Relaxed structures: Ge

In pure Ge, a fraction x of the Ge atoms was replaced by C. Every composition used one cell of 8 atoms, and the atoms and the lattice relaxed.

Ge3C (P-4m2), relaxed in r2SCAN:
{"group": "P-4m2", "cell": {"a": 3.604, "c": 5.213}, "sites": [["C", "1b", 0.5, 0.5, 0], ["Ge", "1d", 0, 0, 0.5], ["Ge", "2g", 0, 0.5, 0.7922]]}

GeC (F-43m), relaxed in r2SCAN:
{"group": "F-43m", "cell": {"a": 4.568}, "sites": [["C", "4d", 0.25, 0.25, 0.75], ["Ge", "4b", 0, 0, 0.5]]}

GeC7 (P-43m), relaxed in r2SCAN:
{"group": "P-43m", "cell": {"a": 3.851}, "sites": [["C", "3d", 0, 0, 0.5], ["C", "4e", 0.2293, 0.2293, 0.7707], ["Ge", "1b", 0.5, 0.5, 0.5]]}
